Computed properties of CrFeNi6 (P4/mmm)

The starting structure is a calculated one from the Alexandria database (agm003766787).

PBEsol: plane-wave DFT (VASP), gave the structure
PET-OMat-S: machine-learned potential, relaxed for itself
r2SCAN: meta-GGA DFT (VASP), at the PBEsol geometry
MVS: meta-GGA DFT (VASP), at the PBEsol geometry

Computing times, on virtual CPUs of a shared AMD EPYC server
Method | k-points | One run
PBEsol (VASP) | 10×10×5 | not given
r2SCAN (VASP) | 10×10×5 | not given
MVS (VASP) | 10×10×5 | not given
PET-OMat-S | n/a | under 1 s on 1 CPU
PBEsol+DMFT (w2dynamics) | 14×14×8 | 19 min on 16 CPUs
One run is the wall time to compute the 8-atom cell from scratch, at fixed geometry with those k-points, plus any analysis of its bands, orbitals and charges, which differs between methods. DMFT's k-points and times are for primitive cells, which can have fewer atoms, and one run covers its bands and all the iterations of its loop.

MVS is the meta-GGA “made very simple”, a forerunner of SCAN. The density of states is a broadened average over interpolated bands, and can be 20% or more from the value at the Fermi level itself. Bulk CrFeNi6 was computed with parallel spins. At its relaxed geometry under PBEsol, the lower of two antiparallel starts ends about 30 meV per magnetic atom higher, and no other order was tried.

Formation energy (eV/atom): PBEsol gives −0.029, PET-OMat-S gives −0.035
Spin moment per atom (μB): PBEsol gives 0.82, r2SCAN gives 1.13, MVS gives 1.20
Volume per atom (Å³): PBEsol gives 10.62, PET-OMat-S gives 11.07
Bulk modulus (GPa): PET-OMat-S gives 165
Density of states at E_F (states/eV per atom): PBEsol gives 1.01, r2SCAN gives 0.98, MVS gives 0.98

It has no band gap in PBEsol, and the states at the Fermi level are mainly Ni d and Cr d. Dynamical mean-field theory (PBEsol+DMFT in w2dynamics; U = 4.5 eV and J = 0.7 eV on Cr d; U = 6.6 eV and J = 0.82 eV on Fe d; U = 8.5 eV and J = 0.93 eV on Ni d) describes the paramagnet at 600 K. Such results depend on U and J. The paramagnet is a bad metal, in which d electrons of Fe scatter too strongly to form quasiparticles, so it has no mass enhancement. It has unscreened d moments of up to 2.6 μB.

At 0 K, PET-OMat-S finds no imaginary vibration in a supercell of 32 atoms.

Tetragonal, P4/mmm (No. 123), with a = 3.488 Å, c = 6.981 Å
Cr 1a (0, 0, 0)
Fe 1b (0, 0, 1/2)
Ni 1c (1/2, 1/2, 0), 1d (1/2, 1/2, 1/2), 4i (0, 1/2, 0.249)